Relaxed structures: FeNiB2

Biaxial strain was applied to FeNiB2 in the (110) plane. Positive strain is tensile. The atoms and the rest of the lattice relaxed, so that the only stress is the imposed one.

FeNiB2 (I-4m2), -1.5% biaxial strain in the (110) plane, spin-polarized, relaxed in PBEsol (VASP):
{"group": "F222", "cell": {"a": 4.076, "b": 4.185, "c": 14.337}, "sites": [["B", "8g", 0, 0, 0.3415], ["B", "8h", 0.25, 0.25, 0.5864], ["Fe", "8h", 0.25, 0.25, 0.0563], ["Ni", "8g", 0, 0, 0.1989]]}

FeNiB2 (I-4m2), -3% biaxial strain in the (110) plane, spin-polarized, relaxed in PBEsol (VASP):
{"group": "F222", "cell": {"a": 4.014, "b": 4.239, "c": 14.119}, "sites": [["B", "8g", 0, 0, 0.1583], ["B", "8h", 0.25, 0.25, 0.0865], ["Fe", "8h", 0.25, 0.25, 0.5562], ["Ni", "8g", 0, 0, 0.301]]}

FeNiB2 (I-4m2), -4.5% biaxial strain in the (110) plane, spin-polarized, relaxed in PBEsol (VASP):
{"group": "F222", "cell": {"a": 3.952, "b": 4.302, "c": 13.901}, "sites": [["B", "8g", 0, 0, 0.158], ["B", "8h", 0.25, 0.25, 0.0868], ["Fe", "8h", 0.25, 0.25, 0.5561], ["Ni", "8g", 0, 0, 0.3011]]}

FeNiB2 (I-4m2), -4.5% biaxial strain in the (110) plane, other dimensions held, spin-polarized, relaxed in PBEsol (VASP):
{"group": "F222", "cell": {"a": 3.952, "b": 4.138, "c": 13.901}, "sites": [["B", "8g", 0, 0, 0.3412], ["B", "8h", 0.25, 0.25, 0.5863], ["Fe", "8h", 0.25, 0.25, 0.056], ["Ni", "8g", 0, 0, 0.1992]]}
